Relaxed structures: Au2AgSn

In Au2AgSn, every Au atom was replaced by Cu or Pd. Each began in the structure of Au2AgSn, and the atoms and the lattice relaxed within its symmetry.

Au2AgSn (P-6m2), relaxed in r2SCAN (our DFT code):
{"group": "P-6m2", "cell": {"a": 4.213, "c": 5.65}, "sites": [["Ag", "1f", "2/3", "1/3", 0.5], ["Au", "2g", 0, 0, 0.254], ["Sn", "1c", "1/3", "2/3", 0]]}

Au2AgSn (P-6m2), relaxed in vdW-DF-cx (VASP):
{"group": "P-6m2", "cell": {"a": 4.179, "c": 5.633}, "sites": [["Ag", "1f", "2/3", "1/3", 0.5], ["Au", "2g", 0, 0, 0.2545], ["Sn", "1c", "1/3", "2/3", 0]]}

Au2AgSn (P-6m2), relaxed in r2SCAN+rVV10+SOC (our DFT code):
{"group": "P-6m2", "cell": {"a": 4.217, "c": 5.494}, "sites": [["Ag", "1f", "2/3", "1/3", 0.5], ["Au", "2g", 0, 0, 0.2528], ["Sn", "1c", "1/3", "2/3", 0]]}

Au2AgSn (P-6m2), relaxed in PBE (SIESTA):
{"group": "P-6m2", "cell": {"a": 4.263, "c": 5.689}, "sites": [["Ag", "1f", "2/3", "1/3", 0.5], ["Au", "2g", 0, 0, 0.2547], ["Sn", "1c", "1/3", "2/3", 0]]}

Cu2AgSn (P-6m2), relaxed in vdW-DF-cx (VASP):
{"group": "P-6m2", "cell": {"a": 4.091, "c": 4.837}, "sites": [["Ag", "1f", "2/3", "1/3", 0.5], ["Cu", "2g", 0, 0, 0.2516], ["Sn", "1c", "1/3", "2/3", 0]]}

Cu2AgSn (P-6m2), relaxed in r2SCAN+rVV10+SOC (our DFT code):
{"group": "P-6m2", "cell": {"a": 4.084, "c": 4.825}, "sites": [["Ag", "1f", "2/3", "1/3", 0.5], ["Cu", "2g", 0, 0, 0.2508], ["Sn", "1c", "1/3", "2/3", 0]]}

Pd2AgSn (P-6m2), unstable to distortion according to a learned potential, relaxed in r2SCAN (our DFT code):
{"group": "P-6m2", "cell": {"a": 4.003, "c": 5.617}, "sites": [["Ag", "1f", "2/3", "1/3", 0.5], ["Pd", "2g", 0, 0, 0.246], ["Sn", "1c", "1/3", "2/3", 0]]}

Pd2AgSn (P-6m2), unstable to distortion according to a learned potential, relaxed in PBEsol (our DFT code):
{"group": "P-6m2", "cell": {"a": 3.98, "c": 5.546}, "sites": [["Ag", "1f", "2/3", "1/3", 0.5], ["Pd", "2g", 0, 0, 0.2477], ["Sn", "1c", "1/3", "2/3", 0]]}

Pd2AgSn (P-6m2), unstable to distortion according to a learned potential, relaxed in vdW-DF-cx (VASP):
{"group": "P-6m2", "cell": {"a": 3.985, "c": 5.567}, "sites": [["Ag", "1f", "2/3", "1/3", 0.5], ["Pd", "2g", 0, 0, 0.2478], ["Sn", "1c", "1/3", "2/3", 0]]}

Pd2AgSn (P-6m2), unstable to distortion according to a learned potential, relaxed in r2SCAN+rVV10+SOC (our DFT code):
{"group": "P-6m2", "cell": {"a": 3.977, "c": 5.596}, "sites": [["Ag", "1f", "2/3", "1/3", 0.5], ["Pd", "2g", 0, 0, 0.2466], ["Sn", "1c", "1/3", "2/3", 0]]}

Pd2AgSn (P-6m2), unstable to distortion according to a learned potential, relaxed in PBE (SIESTA):
{"group": "P-6m2", "cell": {"a": 4.084, "c": 5.623}, "sites": [["Ag", "1f", "2/3", "1/3", 0.5], ["Pd", "2g", 0, 0, 0.2476], ["Sn", "1c", "1/3", "2/3", 0]]}

Pd2AgSn (P-6m2), held on the lattice of Au2AgSn, relaxed in r2SCAN (our DFT code):
{"group": "P-6m2", "cell": {"a": 4.213, "c": 5.65}, "sites": [["Ag", "1f", "2/3", "1/3", 0.5], ["Pd", "2g", 0, 0, 0.2446], ["Sn", "1c", "1/3", "2/3", 0]]}

Pd2AgSn (P-6m2), held on the lattice of Au2AgSn, relaxed in PBEsol (our DFT code):
{"group": "P-6m2", "cell": {"a": 4.216, "c": 5.495}, "sites": [["Ag", "1f", "2/3", "1/3", 0.5], ["Pd", "2g", 0, 0, 0.2477], ["Sn", "1c", "1/3", "2/3", 0]]}

Pd2AgSn (P-6m2), held on the lattice of Au2AgSn, relaxed in vdW-DF-cx (VASP):
{"group": "P-6m2", "cell": {"a": 4.179, "c": 5.634}, "sites": [["Ag", "1f", "2/3", "1/3", 0.5], ["Pd", "2g", 0, 0, 0.2463], ["Sn", "1c", "1/3", "2/3", 0]]}

Pd2AgSn (P-6m2), held on the lattice of Au2AgSn, relaxed in r2SCAN+rVV10+SOC (our DFT code):
{"group": "P-6m2", "cell": {"a": 4.217, "c": 5.493}, "sites": [["Ag", "1f", "2/3", "1/3", 0.5], ["Pd", "2g", 0, 0, 0.2472], ["Sn", "1c", "1/3", "2/3", 0]]}

Pd2AgSn (P-6m2), held on the lattice of Au2AgSn, relaxed in PBE (SIESTA):
{"group": "P-6m2", "cell": {"a": 4.263, "c": 5.689}, "sites": [["Ag", "1f", "2/3", "1/3", 0.5], ["Pd", "2g", 0, 0, 0.2462], ["Sn", "1c", "1/3", "2/3", 0]]}
